Relaxed structures: ZrO2

Films of ZrO2 with (100) faces were cut to different thicknesses. Each has the bulk's composition, and bare surfaces. The in-plane lattice was held at the bulk's, and all atoms relaxed.

The (100) surface of ZrO2 (P42/nmc), 3.6 Å film, relaxed in PBEsol (GPAW):
6
Lattice="3.5762 0 0 0 5.1654 0 0 0 14.7934" pbc="T T F"
O 1.788 1.208 6.457
O 1.788 3.957 6.457
Zr 0 0 6.92
Zr 1.788 2.583 7.874
O 0 1.375 8.336
O 0 3.791 8.336

The (100) surface of ZrO2 (P42/nmc), 5.4 Å film, relaxed in PBEsol (GPAW):
9
Lattice="3.5762 0 0 0 5.1654 0 0 0 16.5869" pbc="T T F"
O 1.788 1.044 6.389
O 1.788 3.757 6.567
Zr 0 0.006 6.668
O 0 1.353 8.293
Zr 1.788 2.669 8.293
O 0 3.952 8.293
Zr 0 0.006 9.919
O 1.788 3.757 10.02
O 1.788 1.044 10.198

The (100) surface of ZrO2 (P42/nmc), 7.2 Å film, relaxed in PBEsol (GPAW):
12
Lattice="3.5762 0 0 0 5.1654 0 0 0 18.3803" pbc="T T F"
O 1.788 1.667 6.36
O 1.788 4.416 6.418
Zr 0 0.524 6.776
Zr 1.788 3.057 7.871
O 0 1.935 8.168
O 0 4.416 8.332
O 1.788 3.332 10.049
O 1.788 0.647 10.212
Zr 0 4.691 10.509
Zr 1.788 2.058 11.605
O 0 0.916 12.02
O 0 3.332 11.963

The (100) surface of ZrO2 (P42/nmc), 9.0 Å film, relaxed in PBEsol (GPAW):
15
Lattice="3.5762 0 0 0 5.1654 0 0 0 20.1737" pbc="T T F"
O 1.788 1.215 6.443
O 1.788 3.924 6.5
Zr 0 0.085 6.737
Zr 1.788 2.628 8.082
O 0 1.425 8.277
O 0 3.978 8.287
O 1.788 0.767 10.087
O 1.788 3.366 10.087
Zr 0 5.019 10.087
O 0 1.425 11.897
O 0 3.978 11.886
Zr 1.788 2.628 12.092
Zr 0 0.085 13.436
O 1.788 1.215 13.73
O 1.788 3.924 13.674
